Relaxed structures: HfTi3Si8

In HfTi3Si8, every Hf atom was replaced by V or Zr. Each began in the structure of HfTi3Si8, and the atoms and the lattice relaxed within its symmetry.

VTi3Si8 (Amm2), relaxed in PBEsol (GPAW):
{"group": "Amm2", "cell": {"a": 7.109, "b": 3.491, "c": 13.224}, "sites": [["Si", "2a", 0, 0, 0.251], ["Si", "2a", 0, 0, 0.5617], ["Si", "2b", 0.5, 0, 0.25], ["Si", "2b", 0.5, 0, 0.5583], ["Si", "4c", 0.2454, 0, 0.4382], ["Si", "4c", 0.2489, 0, 0.7518], ["Ti", "2b", 0.5, 0, 0.8986], ["Ti", "4c", 0.2481, 0, 0.1029], ["V", "2a", 0, 0, 0.8945]]}

VTi3Si8 (Amm2), held on the lattice of HfTi3Si8, relaxed in r2SCAN (VASP):
{"group": "Amm2", "cell": {"a": 7.167, "b": 3.566, "c": 13.829}, "sites": [["Si", "2a", 0, 0, 0.2521], ["Si", "2a", 0, 0, 0.5587], ["Si", "2b", 0.5, 0, 0.2508], ["Si", "2b", 0.5, 0, 0.5537], ["Si", "4c", 0.2442, 0, 0.4408], ["Si", "4c", 0.2485, 0, 0.7517], ["Ti", "2b", 0.5, 0, 0.8969], ["Ti", "4c", 0.2485, 0, 0.1056], ["V", "2a", 0, 0, 0.8915]]}

VTi3Si8 (Amm2), held on the lattice of HfTi3Si8, relaxed in PBEsol (GPAW):
{"group": "Amm2", "cell": {"a": 7.16, "b": 3.562, "c": 13.647}, "sites": [["Si", "2a", 0, 0, 0.2515], ["Si", "2a", 0, 0, 0.5611], ["Si", "2b", 0.5, 0, 0.2505], ["Si", "2b", 0.5, 0, 0.5562], ["Si", "4c", 0.2445, 0, 0.4393], ["Si", "4c", 0.2488, 0, 0.7515], ["Ti", "2b", 0.5, 0, 0.8976], ["Ti", "4c", 0.2485, 0, 0.1044], ["V", "2a", 0, 0, 0.8925]]}
